Relaxed structures: CsO4Br

In CsO4Br, a fraction x of the Br atoms was replaced by I. Every composition used one cell of 12 atoms with 2 of these sites, and the atoms and the lattice relaxed.

CsO4Br (I41/amd), relaxed in SG4 (VASP):
{"group": "I4_1/amd", "origin": 2, "cell": {"a": 5.795, "c": 15.058}, "sites": [["Br", "4a", 0, 0.25, 0.875], ["Cs", "4b", 0, 0.25, 0.375], ["O", "16h", 0, 0.0168, 0.8134]]}

CsO4Br (I41/amd), relaxed in PBEsol+D3(BJ) (Quantum ESPRESSO):
{"group": "I4_1/amd", "origin": 2, "cell": {"a": 5.633, "c": 14.48}, "sites": [["Br", "4b", 0, 0.25, 0.375], ["Cs", "4a", 0, 0.25, 0.875], ["O", "16h", 0, 0.009, 0.3107]]}

CsO4Br (I41/amd), relaxed in sX-LDA (VASP):
{"group": "I4_1/amd", "origin": 2, "cell": {"a": 5.549, "c": 14.165}, "sites": [["Br", "4b", 0, 0.25, 0.375], ["Cs", "4a", 0, 0.25, 0.875], ["O", "16h", 0, 0.0154, 0.3115]]}

CsO4Br (I41/amd), relaxed in LDA (SIESTA):
{"group": "I4_1/amd", "origin": 2, "cell": {"a": 5.39, "c": 14.281}, "sites": [["Br", "4b", 0, 0.25, 0.375], ["Cs", "4a", 0, 0.25, 0.875], ["O", "16h", 0, 0.0024, 0.6901]]}

Cs2O8IBr (I-4m2), relaxed in HSE06 (our DFT code) (doubtful: two programs disagree under PBEsol):
{"group": "I-4m2", "cell": {"a": 5.992, "c": 14.906}, "sites": [["Br", "2d", 0, 0.5, 0.75], ["Cs", "2b", 0, 0, 0.5], ["Cs", "2c", 0, 0.5, 0.25], ["I", "2a", 0, 0, 0], ["O", "8i", 0, 0.2435, 0.0664], ["O", "8i", 0, 0.2794, 0.6883]]}

Cs2O8IBr (I-4m2), relaxed in SG4 (VASP):
{"group": "I-4m2", "cell": {"a": 5.949, "c": 14.931}, "sites": [["Br", "2d", 0, 0.5, 0.75], ["Cs", "2b", 0, 0, 0.5], ["Cs", "2c", 0, 0.5, 0.25], ["I", "2a", 0, 0, 0], ["O", "8i", 0, 0.249, 0.0669], ["O", "8i", 0, 0.2734, 0.6875]]}

Cs2O8IBr (I-4m2), relaxed in PBEsol+D3(BJ) (Quantum ESPRESSO):
{"group": "I-4m2", "cell": {"a": 5.76, "c": 14.493}, "sites": [["Br", "2d", 0, 0.5, 0.75], ["Cs", "2b", 0, 0, 0.5], ["Cs", "2c", 0, 0.5, 0.25], ["I", "2a", 0, 0, 0], ["O", "8i", 0, 0.2578, 0.0689], ["O", "8i", 0, 0.2649, 0.6853]]}

Cs2O8IBr (I-4m2), relaxed in r2SCAN+D3(BJ) (VASP):
{"group": "I-4m2", "cell": {"a": 5.82, "c": 14.628}, "sites": [["Br", "2d", 0, 0.5, 0.75], ["Cs", "2b", 0, 0, 0.5], ["Cs", "2c", 0, 0.5, 0.25], ["I", "2a", 0, 0, 0], ["O", "8i", 0, 0.2525, 0.0679], ["O", "8i", 0, 0.2697, 0.6863]]}

Cs2O8IBr (I-4m2), relaxed in sX-LDA (VASP):
{"group": "I-4m2", "cell": {"a": 5.682, "c": 14.205}, "sites": [["Br", "2d", 0, 0.5, 0.75], ["Cs", "2b", 0, 0, 0.5], ["Cs", "2c", 0, 0.5, 0.25], ["I", "2a", 0, 0, 0], ["O", "8i", 0, 0.2518, 0.0684], ["O", "8i", 0, 0.2715, 0.6863]]}

CsO4I (I41/amd), relaxed in HSE06 (our DFT code) (doubtful: two programs disagree under PBEsol):
{"group": "I4_1/amd", "origin": 2, "cell": {"a": 6.139, "c": 14.831}, "sites": [["Cs", "4a", 0, 0.25, 0.875], ["I", "4b", 0, 0.25, 0.375], ["O", "16h", 0, 0.0134, 0.3076]]}

CsO4I (I41/amd), relaxed in PBEsol (our DFT code) (doubtful: two programs disagree under PBEsol):
{"group": "I4_1/amd", "origin": 2, "cell": {"a": 5.989, "c": 14.704}, "sites": [["Cs", "4a", 0, 0.25, 0.875], ["I", "4b", 0, 0.25, 0.375], ["O", "16h", 0, 0.0038, 0.3065]]}

CsO4I (I41/amd), relaxed in r2SCAN (our DFT code) (doubtful: two programs disagree under PBEsol):
{"group": "I4_1/amd", "origin": 2, "cell": {"a": 5.991, "c": 14.788}, "sites": [["Cs", "4b", 0, 0.25, 0.375], ["I", "4a", 0, 0.25, 0.875], ["O", "16h", 0, 0.0057, 0.8071]]}

CsO4I (I41/amd), relaxed in SG4 (VASP):
{"group": "I4_1/amd", "origin": 2, "cell": {"a": 6.094, "c": 14.833}, "sites": [["Cs", "4a", 0, 0.25, 0.875], ["I", "4b", 0, 0.25, 0.375], ["O", "16h", 0, 0.0079, 0.307]]}

CsO4I (I41/amd), relaxed in sX-LDA (VASP):
{"group": "I4_1/amd", "origin": 2, "cell": {"a": 5.78, "c": 14.238}, "sites": [["Cs", "4a", 0, 0.25, 0.875], ["I", "4b", 0, 0.25, 0.375], ["O", "16h", 0, 0.0037, 0.306]]}

CsO4I (I41/amd), relaxed in LDA (SIESTA):
{"group": "I4_1/amd", "origin": 2, "cell": {"a": 5.639, "c": 14.502}, "sites": [["Cs", "4a", 0, 0.25, 0.875], ["I", "4b", 0, 0.25, 0.375], ["O", "16h", 0, 0.0201, 0.6947]]}
